Relaxed structures: Y8As3Te4Se

One point defect at a time was put into Y8As3Te4Se: As vacancy; Y vacancy (next to 3 As and 3 Te); Te vacancy (site 2 of 2). The perfect cell has 32 atoms. Its lattice was held, and the atoms relaxed.

Y8As3Te4Se (R-3m), relaxed in r2SCAN:
{"group": "R-3m", "cell": {"a": 8.385, "c": 21.207}, "sites": [["As", "9d", 0, 0.5, 0.5], ["Se", "3b", 0, 0, 0.5], ["Te", "3a", 0, 0, 0], ["Te", "9e", 0, 0.5, 0], ["Y", "6c", 0, 0, 0.2387], ["Y", "18h", 0.0063, 0.5031, 0.7611]]}

Y8As3Te4Se (R-3m), relaxed in PBEsol:
{"group": "R-3m", "cell": {"a": 8.268, "c": 20.947}, "sites": [["As", "9d", 0, 0.5, 0.5], ["Se", "3b", 0, 0, 0.5], ["Te", "3a", 0, 0, 0], ["Te", "9e", 0, 0.5, 0], ["Y", "6c", 0, 0, 0.2392], ["Y", "18h", 0.0046, 0.5023, 0.7607]]}

A neutral As vacancy in Y8As3Te4Se (R-3m), 32-atom cell, relaxed in r2SCAN:
{"group": "C2/m", "cell": {"a": 14.524, "b": 8.385, "c": 14.944, "beta": 108.9}, "sites": [["As", "2d", 0, 0.5, 0.5], ["As", "4e", 0.25, 0.25, 0], ["As", "4f", 0.25, 0.25, 0.5], ["Se", "2b", 0, 0.5, 0], ["Se", "2c", 0, 0, 0.5], ["Te", "4i", 0.2488, 0, 0.2489], ["Te", "4i", 0.2492, 0.5, 0.2462], ["Te", "8j", 0.0001, 0.249, 0.2494], ["Y", "4i", 0.1302, 0.5, 0.3905], ["Y", "4i", 0.1308, 0, 0.8938], ["Y", "4i", 0.1335, 0, 0.3916], ["Y", "4i", 0.1338, 0.5, 0.8933], ["Y", "8j", 0.1209, 0.2487, 0.1075], ["Y", "8j", 0.1217, 0.2549, 0.61]]}

A neutral As vacancy in Y8As3Te4Se (R-3m), 32-atom cell, relaxed in PBEsol:
{"group": "C2/m", "cell": {"a": 14.321, "b": 8.268, "c": 14.758, "beta": 108.87}, "sites": [["As", "2a", 0, 0, 0], ["As", "4e", 0.25, 0.25, 0], ["As", "4f", 0.25, 0.25, 0.5], ["Se", "2b", 0, 0.5, 0], ["Se", "2c", 0, 0, 0.5], ["Te", "4i", 0.2489, 0.5, 0.7488], ["Te", "4i", 0.2492, 0, 0.7461], ["Te", "8j", 0, 0.2509, 0.7492], ["Y", "4i", 0.1301, 0, 0.8897], ["Y", "4i", 0.1307, 0.5, 0.3927], ["Y", "4i", 0.1325, 0.5, 0.891], ["Y", "4i", 0.1327, 0, 0.3926], ["Y", "8j", 0.121, 0.2503, 0.6085], ["Y", "8j", 0.1216, 0.2466, 0.1106]]}

A neutral Y vacancy (next to 3 As and 3 Te) in Y8As3Te4Se (R-3m), 32-atom cell, relaxed in r2SCAN:
{"group": "R3m", "cell": {"a": 8.385, "c": 42.414}, "sites": [["As", "9b", 0.0005, 0.5002, 0.7504], ["As", "9b", 0.0038, 0.5019, 0.2498], ["Se", "3a", 0, 0, 0.2495], ["Se", "3a", 0, 0, 0.7497], ["Te", "3a", 0, 0, 0.4997], ["Te", "3a", 0, 0, 0.9997], ["Te", "9b", 0.0036, 0.5018, 0.0001], ["Te", "9b", 0.0051, 0.5025, 0.5003], ["Y", "3a", 0, 0, 0.1217], ["Y", "3a", 0, 0, 0.381], ["Y", "3a", 0, 0, 0.6203], ["Y", "9b", 0.002, 0.501, 0.1208], ["Y", "9b", 0.0109, 0.5054, 0.6184], ["Y", "9b", 0.1699, 0.3398, 0.2128], ["Y", "9b", 0.17, 0.3401, 0.7134]]}

A neutral Y vacancy (next to 3 As and 3 Te) in Y8As3Te4Se (R-3m), 32-atom cell, relaxed in PBEsol:
{"group": "R3m", "cell": {"a": 8.268, "c": 41.895}, "sites": [["As", "9b", 0.0001, 0.5, 0.7507], ["As", "9b", 0.1674, 0.3347, 0.5828], ["Se", "3a", 0, 0, 0.2502], ["Se", "3a", 0, 0, 0.7505], ["Te", "3a", 0, 0, 0.0002], ["Te", "3a", 0, 0, 0.5003], ["Te", "9b", 0.1682, 0.3364, 0.3334], ["Te", "9b", 0.1713, 0.3425, 0.8326], ["Y", "3a", 0, 0, 0.3801], ["Y", "3a", 0, 0, 0.6192], ["Y", "3a", 0, 0, 0.8776], ["Y", "9b", 0.0049, 0.5025, 0.1207], ["Y", "9b", 0.0051, 0.5026, 0.6201], ["Y", "9b", 0.1673, 0.3347, 0.2125], ["Y", "9b", 0.1713, 0.3425, 0.7146]]}

A neutral Te vacancy (site 2 of 2) in Y8As3Te4Se (R-3m), 32-atom cell, relaxed in r2SCAN:
{"group": "C2/m", "cell": {"a": 14.524, "b": 8.385, "c": 14.944, "beta": 108.9}, "sites": [["As", "4i", 0.2487, 0.5, 0.7449], ["As", "8j", 0.0006, 0.2511, 0.2515], ["Se", "4i", 0.2491, 0.5, 0.2512], ["Te", "2a", 0, 0, 0], ["Te", "2b", 0, 0.5, 0], ["Te", "2d", 0, 0.5, 0.5], ["Te", "4e", 0.25, 0.25, 0], ["Te", "4f", 0.25, 0.25, 0.5], ["Y", "4i", 0.1157, 0, 0.8552], ["Y", "4i", 0.1167, 0.5, 0.3601], ["Y", "4i", 0.1176, 0, 0.3625], ["Y", "4i", 0.12, 0.5, 0.8568], ["Y", "8j", 0.1272, 0.2505, 0.6378], ["Y", "8j", 0.1298, 0.244, 0.1429]]}

A neutral Te vacancy (site 2 of 2) in Y8As3Te4Se (R-3m), 32-atom cell, relaxed in PBEsol:
{"group": "C2/m", "cell": {"a": 14.321, "b": 8.268, "c": 14.758, "beta": 108.87}, "sites": [["As", "4i", 0.2487, 0.5, 0.7448], ["As", "8j", 0.0005, 0.2505, 0.2516], ["Se", "4i", 0.2498, 0.5, 0.2516], ["Te", "2a", 0, 0, 0], ["Te", "2b", 0, 0.5, 0], ["Te", "2d", 0, 0.5, 0.5], ["Te", "4e", 0.25, 0.25, 0], ["Te", "4f", 0.25, 0.25, 0.5], ["Y", "4i", 0.1168, 0, 0.8564], ["Y", "4i", 0.1176, 0.5, 0.3606], ["Y", "4i", 0.1183, 0, 0.3633], ["Y", "4i", 0.1202, 0.5, 0.8576], ["Y", "8j", 0.1275, 0.2505, 0.6372], ["Y", "8j", 0.1299, 0.2454, 0.1423]]}
